Relaxed structures: RhCo2Al3

In RhCo2Al3, a fraction x of the Rh atoms was replaced by Ag. Every composition used one cell of 12 atoms with 2 of these sites, and the atoms and the lattice relaxed.

RhCo2Al3 (P4/mmm), spin-polarized, relaxed in r2SCAN+rVV10:
{"group": "P4/mmm", "cell": {"a": 2.889, "c": 8.56}, "sites": [["Al", "1d", 0.5, 0.5, 0.5], ["Al", "2h", 0.5, 0.5, 0.179], ["Co", "2g", 0, 0, 0.3385], ["Rh", "1a", 0, 0, 0]]}

AgRhCo4Al6 (I4/mmm), relaxed in PBEsol:
{"group": "I4/mmm", "cell": {"a": 3.974, "c": 18.692}, "sites": [["Ag", "2a", 0, 0, 0], ["Al", "4d", 0, 0.5, 0.25], ["Al", "8g", 0, 0.5, 0.0961], ["Co", "4e", 0, 0, 0.1737], ["Co", "4e", 0, 0, 0.3288], ["Rh", "2b", 0, 0, 0.5]]}

AgRhCo4Al6 (I4/mmm), relaxed in r2SCAN+rVV10:
{"group": "I4/mmm", "cell": {"a": 3.971, "c": 18.672}, "sites": [["Ag", "2a", 0, 0, 0], ["Al", "4d", 0, 0.5, 0.25], ["Al", "8g", 0, 0.5, 0.0962], ["Co", "4e", 0, 0, 0.1738], ["Co", "4e", 0, 0, 0.3286], ["Rh", "2b", 0, 0, 0.5]]}

AgRhCo4Al6 (I4/mmm), relaxed in HSE06:
{"group": "I4/mmm", "cell": {"a": 3.964, "c": 18.707}, "sites": [["Ag", "2a", 0, 0, 0], ["Al", "4d", 0, 0.5, 0.25], ["Al", "8g", 0, 0.5, 0.097], ["Co", "4e", 0, 0, 0.1742], ["Co", "4e", 0, 0, 0.3285], ["Rh", "2b", 0, 0, 0.5]]}
